Relaxed structures: CaF2

In CaF2, a fraction x of the Ca atoms was replaced by Zn. Every composition used one cell of 12 atoms with 4 of these sites, and the atoms and the lattice relaxed.

CaF2 (Fm-3m), relaxed in revPBE (SIESTA):
{"group": "Fm-3m", "cell": {"a": 5.569}, "sites": [["Ca", "4a", 0, 0, 0], ["F", "8c", 0.25, 0.25, 0.25]]}

Ca3ZnF8 (Pm-3m), unstable to distortion according to a learned potential, relaxed in PBEsol (GPAW):
{"group": "Pm-3m", "cell": {"a": 5.317}, "sites": [["Ca", "3c", 0, 0.5, 0.5], ["F", "8g", 0.2422, 0.2422, 0.2422], ["Zn", "1a", 0, 0, 0]]}

Ca3ZnF8 (Pm-3m), unstable to distortion according to a learned potential, relaxed in revPBE (SIESTA):
{"group": "Pm-3m", "cell": {"a": 5.455}, "sites": [["Ca", "3c", 0, 0.5, 0.5], ["F", "8g", 0.2434, 0.2434, 0.2434], ["Zn", "1a", 0, 0, 0]]}

CaZnF4 (P4/mmm), relaxed in r2SCAN (our DFT code):
{"group": "P4/mmm", "cell": {"a": 3.674, "c": 5.254}, "sites": [["Ca", "1d", 0.5, 0.5, 0.5], ["F", "4i", 0, 0.5, 0.2344], ["Zn", "1a", 0, 0, 0]]}

CaZnF4 (P4/mmm), relaxed in PBEsol (GPAW):
{"group": "P4/mmm", "cell": {"a": 3.671, "c": 5.245}, "sites": [["Ca", "1d", 0.5, 0.5, 0.5], ["F", "4i", 0, 0.5, 0.2348], ["Zn", "1a", 0, 0, 0]]}

CaZnF4 (P4/mmm), relaxed in revPBE (SIESTA):
{"group": "P4/mmm", "cell": {"a": 3.767, "c": 5.354}, "sites": [["Ca", "1d", 0.5, 0.5, 0.5], ["F", "4i", 0, 0.5, 0.2366], ["Zn", "1a", 0, 0, 0]]}

CaZn3F8 (Pm-3m), unstable to distortion according to a learned potential, relaxed in PBEsol (GPAW):
{"group": "Pm-3m", "cell": {"a": 5.1}, "sites": [["Ca", "1b", 0.5, 0.5, 0.5], ["F", "8g", 0.2426, 0.2426, 0.2426], ["Zn", "3d", 0, 0, 0.5]]}

CaZn3F8 (Pm-3m), unstable to distortion according to a learned potential, relaxed in revPBE (SIESTA):
{"group": "Pm-3m", "cell": {"a": 5.22}, "sites": [["Ca", "1b", 0.5, 0.5, 0.5], ["F", "8g", 0.2432, 0.2432, 0.2432], ["Zn", "3d", 0, 0, 0.5]]}

ZnF2 (Fm-3m), relaxed in r2SCAN (our DFT code):
{"group": "Fm-3m", "cell": {"a": 4.986}, "sites": [["F", "8c", 0.25, 0.25, 0.25], ["Zn", "4a", 0, 0, 0]]}

ZnF2 (Fm-3m), relaxed in revPBE (SIESTA):
{"group": "Fm-3m", "cell": {"a": 5.103}, "sites": [["F", "8c", 0.25, 0.25, 0.25], ["Zn", "4a", 0, 0, 0]]}
